Relaxed structures: Si7CGe6

One point defect at a time was put into Si7CGe6: Si vacancy (site 3 of 7); Ge interstitial. The perfect cell has 42 atoms. Its lattice was held, and the atoms relaxed.

Si7CGe6 (R3m), relaxed in PBEsol (VASP):
{"group": "R3m", "cell": {"a": 3.813, "c": 65.552}, "sites": [["C", "3a", 0, 0, 0.1082], ["Ge", "3a", 0, 0, 0.2491], ["Ge", "3a", 0, 0, 0.3971], ["Ge", "3a", 0, 0, 0.5331], ["Ge", "3a", 0, 0, 0.6811], ["Ge", "3a", 0, 0, 0.8171], ["Ge", "3a", 0, 0, 0.9651], ["Si", "3a", 0, 0, 0.0016], ["Si", "3a", 0, 0, 0.1371], ["Si", "3a", 0, 0, 0.2856], ["Si", "3a", 0, 0, 0.4335], ["Si", "3a", 0, 0, 0.5695], ["Si", "3a", 0, 0, 0.7176], ["Si", "3a", 0, 0, 0.8534]]}

A neutral Si vacancy (site 3 of 7) in Si7CGe6 (R3m), 42-atom cell, relaxed in PBEsol (VASP):
41
Lattice="-5.7196 -3.3022 0 5.7196 -3.3022 0 1.9065 1.1007 21.8507" pbc="T T T"
Ge -1.904 -3.3 2.253
Ge 1.9 -3.306 2.253
Ge 0.003 0.001 2.253
Si -3.809 -2.204 3.118
Si -0.001 -2.196 3.118
Si 3.808 -2.204 3.109
Ge -3.807 -2.206 5.524
Ge -0.001 -2.194 5.524
Ge 3.805 -2.206 5.518
Si -0.002 -4.404 6.35
Si 3.812 -4.402 6.399
Si 1.907 -1.102 6.399
Ge -0.002 -4.404 8.746
Ge -1.908 -1.101 8.812
Ge 1.906 -1.102 8.812
Si -1.888 -3.314 9.661
Si 1.885 -3.314 9.66
Si 5.719 -3.28 9.661
Ge -1.881 -3.315 12.081
Ge 1.885 -3.315 12.08
Ge 5.721 -3.273 12.081
Si -3.794 -2.21 13.049
Si 0.002 -2.181 13.049
Si 3.798 -2.21 13.05
C -3.16 -2.576 14.729
C 3.165 -2.576 14.731
C 0.002 -1.448 14.729
Si -1.904 -1.099 15.266
Si 1.909 -1.1 15.266
Ge -0.002 -4.404 17.266
Ge -1.906 -1.102 17.682
Ge 1.906 -1.1 17.682
Si -1.821 -3.352 18.421
Si 1.82 -3.352 18.416
Si 5.719 -3.203 18.421
Ge -1.896 -3.309 20.831
Ge 1.895 -3.309 20.825
Ge 5.719 -3.29 20.831
Si -3.809 -2.203 21.697
Si 0.001 -2.197 21.697
Si 3.806 -2.206 21.696
